Relaxed structures: Sb4SeTe5

One point defect at a time was put into Sb4SeTe5: Sb vacancy (next to 1 Se and 5 Te); Te vacancy (site 1 of 3); Sb interstitial. The perfect cell has 30 atoms. Its lattice was held, and the atoms relaxed.

Sb4SeTe5 (P-1), relaxed in r2SCAN+D3(BJ) (VASP):
{"group": "P-1", "cell": {"a": 4.235, "b": 7.329, "c": 10.537, "alpha": 96.67, "beta": 101.59, "gamma": 90.0}, "sites": [["Sb", "2i", 0.088, 0.6879, 0.1788], ["Sb", "2i", 0.4069, 0.7959, 0.8122], ["Se", "1e", 0.5, 0.5, 0], ["Te", "1a", 0, 0, 0], ["Te", "2i", 0.1778, 0.3931, 0.3576], ["Te", "2i", 0.3292, 0.1116, 0.6561]]}

A neutral Sb vacancy (next to 1 Se and 5 Te) in Sb4SeTe5 (P-1), 30-atom cell, relaxed in r2SCAN+D3(BJ) (VASP):
29
Lattice="0.8546 4.2353 -7.2792 -10.3221 -2.1177 0.0202 -0.8546 8.4707 7.2792" pbc="T T T"
Sb -1.257 4.262 -4.99
Te -6.263 2.235 -4.522
Se -9.853 0.043 -3.619
Se 0.261 6.346 -3.573
Te -3.364 4.249 -2.847
Te -3.318 8.472 -2.794
Sb -8.085 2.015 -2.295
Sb -8.137 6.369 -2.294
Sb -1.853 2.108 -1.453
Sb -1.614 6.298 -1.472
Sb -1.723 10.641 -1.429
Te -6.644 -0.033 -0.87
Te -6.615 4.201 -0.813
Te -6.678 8.498 -0.789
Te -10.309 -2.047 0.029
Te -10.307 2.021 0.046
Te -0.034 8.47 0.005
Te -3.708 2.091 0.825
Te -3.677 6.361 0.844
Te -3.681 10.585 0.814
Sb -8.478 4.149 1.491
Sb -8.552 8.565 1.518
Sb -2.188 8.443 2.231
Sb -2.1 4.247 2.313
Te -6.988 6.345 2.808
Te -6.979 2.133 2.892
Se -0.47 6.276 3.617
Te -4.276 8.456 4.439
Sb -9.004 6.439 5.041

A neutral Sb vacancy (next to 1 Se and 5 Te) in Sb4SeTe5 (P-1), 30-atom cell, relaxed in PBE+D3(BJ) (VASP):
29
Lattice="0.8517 4.2286 -7.2673 -9.9635 -2.1143 0.0582 -0.8517 8.4572 7.2673" pbc="T T T"
Sb -1.227 4.24 -4.99
Te -5.824 2.231 -4.467
Se -9.508 0.034 -3.58
Se 0.338 6.32 -3.586
Te -3.351 4.248 -2.854
Te -3.348 8.433 -2.826
Sb -7.76 2.062 -2.246
Sb -7.814 6.33 -2.248
Sb -1.811 2.11 -1.478
Sb -1.593 6.278 -1.481
Te -6.273 -0.002 -0.762
Te -6.296 8.462 -0.755
Te -6.282 4.219 -0.748
Te -0.03 8.477 0.02
Te -9.942 -2.063 0.067
Te -9.914 2.017 0.083
Te -3.694 2.109 0.826
Te -3.661 6.347 0.825
Te -3.695 10.575 0.804
Sb -8.198 4.161 1.567
Sb -8.192 8.533 1.556
Sb -2.107 4.235 2.29
Sb -2.165 8.443 2.259
Te -6.683 2.027 2.865
Te -6.604 6.324 2.876
Se -0.443 6.323 3.619
Te -4.337 8.49 4.439
Sb -8.642 6.403 5.076
Sb -2.602 6.408 5.813

A neutral Te vacancy (site 1 of 3) in Sb4SeTe5 (P-1), 30-atom cell, relaxed in r2SCAN+D3(BJ) (VASP):
29
Lattice="0.8546 4.2353 -7.2792 -10.3221 -2.1177 0.0202 -0.8546 8.4707 7.2792" pbc="T T T"
Sb -7.567 3.829 -5.734
Sb -1.307 4.237 -5.005
Se 0.351 2.15 -3.632
Se 0.397 6.318 -3.61
Te -3.368 4.222 -2.874
Te -3.332 8.451 -2.829
Sb -8.196 6.348 -2.283
Sb -8.366 2.124 -2.17
Sb -1.825 2.142 -1.566
Sb -1.584 6.359 -1.404
Te -6.707 -0.042 -0.769
Te -6.698 4.232 -0.802
Te -6.7 8.521 -0.814
Te -0.003 0.016 -0.032
Te -10.229 2.062 0.022
Te -10.311 6.396 0.051
Te -3.685 2.132 0.816
Te -3.623 6.349 0.8
Te -3.678 10.563 0.814
Sb -8.501 4.262 1.543
Sb -8.483 8.822 1.472
Sb -2.213 4.239 2.309
Sb -2.118 8.47 2.277
Te -6.97 6.432 2.837
Te -6.991 2.043 2.866
Se -0.434 6.347 3.624
Te -4.255 8.5 4.393
Sb -9.043 6.38 4.94
Sb -2.669 6.333 5.796

A neutral Te vacancy (site 1 of 3) in Sb4SeTe5 (P-1), 30-atom cell, relaxed in PBE+D3(BJ) (VASP):
29
Lattice="0.8517 4.2286 -7.2673 -9.9635 -2.1143 0.0582 -0.8517 8.4572 7.2673" pbc="T T T"
Sb -7.285 3.893 -5.628
Sb -1.277 4.226 -5.009
Se 0.402 2.134 -3.649
Se -9.536 4.212 -3.578
Te -3.341 4.227 -2.864
Te -3.342 8.419 -2.848
Sb -7.944 2.106 -2.2
Sb -7.843 6.347 -2.219
Sb -1.784 2.132 -1.535
Sb -1.591 6.348 -1.416
Te -6.335 4.222 -0.764
Te -6.349 -0.032 -0.722
Te -6.336 8.498 -0.736
Te -9.854 2.043 0.051
Te -9.933 6.417 0.096
Te -3.66 2.116 0.79
Te -3.615 6.341 0.784
Te -3.688 10.552 0.84
Sb -8.199 4.251 1.559
Sb -8.174 8.759 1.602
Sb -2.143 4.24 2.295
Sb -2.104 8.459 2.279
Te -6.641 2.03 2.875
Te -6.62 6.423 2.858
Se -0.443 6.325 3.621
Te -4.256 8.508 4.375
Sb -8.687 6.356 5.011
Sb -2.68 6.337 5.777
Te -0.869 8.455 7.219

A neutral Sb interstitial in Sb4SeTe5 (P-1), 30-atom cell, relaxed in r2SCAN+D3(BJ) (VASP):
31
Lattice="0.8546 4.2353 -7.2792 -10.3221 -2.1177 0.0202 -0.8546 8.4707 7.2792" pbc="T T T"
Sb -7.712 4.218 -5.751
Sb -1.003 4.182 -5.05
Te -6.031 2.14 -4.414
Se -9.794 4.234 -3.635
Te -3.157 4.2 -2.922
Te -3.265 8.536 -2.792
Sb -8.158 2.103 -2.271
Sb -8.185 6.444 -2.289
Sb -1.561 1.986 -1.697
Sb -1.643 6.355 -1.485
Sb -4.329 2.136 -0.977
Te -6.533 8.455 -0.906
Te -6.65 -0.061 -0.781
Te -6.693 4.32 -0.834
Te -10.308 2.054 -0.018
Te -10.265 6.397 -0.045
Te -3.557 6.319 0.758
Te -3.57 10.653 0.794
Sb -8.58 4.25 1.458
Sb -8.426 8.48 1.508
Te -3.806 2.131 1.731
Sb -2.023 8.431 2.127
Sb -1.967 4.346 2.383
Te -7.029 2.14 2.844
Te -6.858 6.323 2.769
Se -10.469 8.451 3.486
Se -10.688 4.315 3.62
Te -4.096 8.388 4.196
Sb -8.905 6.287 4.955
Sb -2.574 6.378 5.803
Te -11.052 6.348 7.224

A neutral Sb interstitial in Sb4SeTe5 (P-1), 30-atom cell, relaxed in PBE+D3(BJ) (VASP):
31
Lattice="0.8517 4.2286 -7.2673 -9.9635 -2.1143 0.0582 -0.8517 8.4572 7.2673" pbc="T T T"
Sb -7.405 4.216 -5.667
Sb -0.947 4.112 -5.056
Te -5.683 2.154 -4.353
Se -9.454 4.238 -3.56
Te -3.118 4.243 -2.93
Te -3.284 8.504 -2.802
Sb -7.907 6.458 -2.253
Sb -7.849 2.107 -2.23
Sb -1.426 1.992 -1.708
Sb -1.626 6.368 -1.496
Sb -4.208 2.146 -1.023
Te -6.155 8.426 -0.859
Te -6.402 4.345 -0.788
Te -6.35 -0.077 -0.718
Te 0 4.166 -0.03
Te -9.913 6.411 0.024
Te -3.577 6.302 0.743
Te -3.594 10.634 0.795
Sb -8.27 4.243 1.512
Sb -8.037 8.457 1.527
Te -3.69 2.098 1.71
Sb -2.033 8.433 2.126
Sb -1.959 4.37 2.376
Te -6.472 6.29 2.797
Te -6.721 2.139 2.914
Se -10.09 8.385 3.509
Se -10.359 4.339 3.685
Te -4.102 8.363 4.205
Sb -8.531 6.258 4.951
Sb -2.562 6.369 5.776
Te -10.676 6.312 7.233
